Relaxed structures: V5B2Si

A uniaxial stress strained V5B2Si along [110]. Positive strain is tensile. The atoms and the rest of the lattice relaxed, so that the only stress is the imposed one.

V5B2Si (I4/mcm), relaxed in PBE:
{"group": "I4/mcm", "cell": {"a": 5.777, "c": 10.76}, "sites": [["B", "8h", 0.1151, 0.3849, 0], ["Si", "4a", 0, 0, 0.25], ["V", "4c", 0, 0, 0], ["V", "16l", 0.1697, 0.3303, 0.3632]]}

V5B2Si (I4/mcm), -2% uniaxial strain along [110], relaxed in r2SCAN:
{"group": "Fmmm", "cell": {"a": 7.974, "b": 8.174, "c": 10.747}, "sites": [["B", "8g", 0.1157, 0, 0.5], ["B", "8h", 0, 0.1151, 0], ["Si", "8f", 0.25, 0.25, 0.25], ["V", "8e", 0.25, 0.25, 0], ["V", "16m", 0, 0.1692, 0.3636], ["V", "16n", 0.1698, 0, 0.1376]]}

V5B2Si (I4/mcm), -2% uniaxial strain along [110], relaxed in PBE:
{"group": "Fmmm", "cell": {"a": 8.007, "b": 8.207, "c": 10.811}, "sites": [["B", "8g", 0.1155, 0, 0.5], ["B", "8h", 0, 0.1149, 0], ["Si", "8f", 0.25, 0.25, 0.25], ["V", "8e", 0.25, 0.25, 0], ["V", "16m", 0, 0.1692, 0.3639], ["V", "16n", 0.17, 0, 0.1372]]}

V5B2Si (I4/mcm), -1% uniaxial strain along [110], relaxed in r2SCAN:
{"group": "Fmmm", "cell": {"a": 8.056, "b": 8.155, "c": 10.721}, "sites": [["B", "8g", 0.1154, 0, 0.5], ["B", "8h", 0, 0.1152, 0], ["Si", "8f", 0.25, 0.25, 0.25], ["V", "8e", 0.25, 0.25, 0], ["V", "16m", 0, 0.1694, 0.3632], ["V", "16n", 0.1697, 0, 0.1374]]}

V5B2Si (I4/mcm), -1% uniaxial strain along [110], relaxed in PBE:
{"group": "Fmmm", "cell": {"a": 8.089, "b": 8.188, "c": 10.785}, "sites": [["B", "8g", 0.1152, 0, 0.5], ["B", "8h", 0, 0.115, 0], ["Si", "8f", 0.25, 0.25, 0.25], ["V", "8e", 0.25, 0.25, 0], ["V", "16m", 0, 0.1695, 0.3635], ["V", "16n", 0.1699, 0, 0.137]]}

V5B2Si (I4/mcm), +1% uniaxial strain along [110], relaxed in r2SCAN:
{"group": "Fmmm", "cell": {"a": 8.12, "b": 8.218, "c": 10.675}, "sites": [["B", "8g", 0.1152, 0, 0], ["B", "8h", 0, 0.1151, 0.5], ["Si", "8f", 0.25, 0.25, 0.25], ["V", "8e", 0.25, 0.25, 0], ["V", "16m", 0, 0.1695, 0.1369], ["V", "16n", 0.1699, 0, 0.3625]]}

V5B2Si (I4/mcm), +1% uniaxial strain along [110], relaxed in PBE:
{"group": "Fmmm", "cell": {"a": 8.153, "b": 8.252, "c": 10.737}, "sites": [["B", "8g", 0.1151, 0, 0], ["B", "8h", 0, 0.1149, 0.5], ["Si", "8f", 0.25, 0.25, 0.25], ["V", "8e", 0.25, 0.25, 0], ["V", "16m", 0, 0.1695, 0.1366], ["V", "16n", 0.1699, 0, 0.3629]]}

V5B2Si (I4/mcm), +2% uniaxial strain along [110], relaxed in r2SCAN:
{"group": "Fmmm", "cell": {"a": 8.103, "b": 8.3, "c": 10.654}, "sites": [["B", "8g", 0.1152, 0, 0], ["B", "8h", 0, 0.115, 0.5], ["Si", "8f", 0.25, 0.25, 0.25], ["V", "8e", 0.25, 0.25, 0], ["V", "16m", 0, 0.1694, 0.1367], ["V", "16n", 0.1701, 0, 0.3623]]}

V5B2Si (I4/mcm), +2% uniaxial strain along [110], relaxed in PBE:
{"group": "Fmmm", "cell": {"a": 8.136, "b": 8.334, "c": 10.715}, "sites": [["B", "8g", 0.115, 0, 0], ["B", "8h", 0, 0.1148, 0.5], ["Si", "8f", 0.25, 0.25, 0.25], ["V", "8e", 0.25, 0.25, 0], ["V", "16m", 0, 0.1694, 0.1364], ["V", "16n", 0.1702, 0, 0.3627]]}

V5B2Si (I4/mcm), +2% uniaxial strain along [110], other dimensions held, relaxed in r2SCAN:
{"group": "Fmmm", "cell": {"a": 8.137, "b": 8.3, "c": 10.697}, "sites": [["B", "8g", 0.1151, 0, 0], ["B", "8h", 0, 0.1149, 0.5], ["Si", "8f", 0.25, 0.25, 0.25], ["V", "8e", 0.25, 0.25, 0], ["V", "16m", 0, 0.1696, 0.1366], ["V", "16n", 0.1702, 0, 0.3626]]}

V5B2Si (I4/mcm), +2% uniaxial strain along [110], other dimensions held, relaxed in PBE:
{"group": "Fmmm", "cell": {"a": 8.17, "b": 8.334, "c": 10.76}, "sites": [["B", "8g", 0.1149, 0, 0], ["B", "8h", 0, 0.1147, 0.5], ["Si", "8f", 0.25, 0.25, 0.25], ["V", "8e", 0.25, 0.25, 0], ["V", "16m", 0, 0.1696, 0.1362], ["V", "16n", 0.1703, 0, 0.363]]}
